Magnetic moments of Ba2Ni4Ge5 (Cmcm)

The starting structure is that of Ba2Ir4Ge5 (Cmcm), with Ir replaced by Ni.

Method
VASP relaxed the atoms and the lattice in PBE, with PBE PAW potentials (Ni_pv, Ge_d, Ba_sv_GW), a 520 eV cutoff, Gaussian smearing of 0.1 eV and 5×5×3 k-points along the computed cell's own vectors. The spins are collinear and spin–orbit coupling is left out, so no moment has an orbital part. An atom's moment is the part within a sphere round it, so the atoms' moments needn't add up to the cell's.

Computing times, on virtual CPUs of a shared server
Method | k-points | Work | Runs | Total CPU time
PBE (VASP) | 5×5×3 | 1 cell of 22 atoms, relaxed | 5 | 8.8 h
A total includes any relaxation, mostly from another method's geometry, and further runs for band edges, spin states, other properties or references, whose cells and meshes can differ.

The PBE formation energy is against the pure elements, each relaxed by the same method, and has no fitted corrections. In a test on known compounds, such values lay typically 0.05 eV per atom from measured enthalpies, and over 0.18 in one case of ten. It doesn't show whether the crystal is stable against other compounds.

Structure
The crystal is orthorhombic (Cmcm). Its 22-atom cell in fractional coordinates:
a, b, c = 6.437, 6.437, 11.268 Å; α, β, γ = 90°, 90°, 63.06°
Ni 0.7789 0.4659 0.25
Ni 0.4659 0.7789 0.75
Ni 0.2211 0.5341 0.75
Ni 0.5341 0.2211 0.25
Ni 0.3084 0.6916 0.366
Ni 0.6916 0.3084 0.634
Ni 0.3084 0.6916 0.134
Ni 0.6916 0.3084 0.866
Ge 0.1163 0.5123 0.25
Ge 0.5123 0.1163 0.75
Ge 0.8837 0.4877 0.75
Ge 0.4877 0.8837 0.25
Ge 0.658 0.342 0.4251
Ge 0.342 0.658 0.5749
Ge 0.658 0.342 0.0749
Ge 0.342 0.658 0.9251
Ge 0.9856 0.0144 0.25
Ge 0.0144 0.9856 0.75
Ba 0.204 0.204 0.5
Ba 0.204 0.204 0
Ba 0.796 0.796 0.5
Ba 0.796 0.796 0

Spin moments in μB, in the same order of atoms:
PBE: 0.00 0.00 0.00 0.00 0.00 0.00 0.00 0.00 0.00 0.00 0.00 0.00 0.00 0.00 0.00 0.00 0.00 0.00 0.00 0.00 0.00 0.00

Results
Property | Method and value
Net spin moment of the 22-atom cell | PBE gives 0.00 μB
Formation energy | PBE gives −0.424 eV/atom
Volume | PBE gives 18.92 Å³ per atom

In PBE the state given has no atom with a moment of 0.1 μB or more, and no gap or one of under 0.1 eV. Its spins started with sizes of 1.5 μB on Ni. The crystal was first relaxed from a start with parallel spins, and two other patterns of signs were then tried at that geometry. Both ended with much the same moments as the first. An order that wasn't tried may lie lower. The relaxation kept the symmetry of the atoms and their starting spins. Any distortions of under 0.02 Å were then averaged out.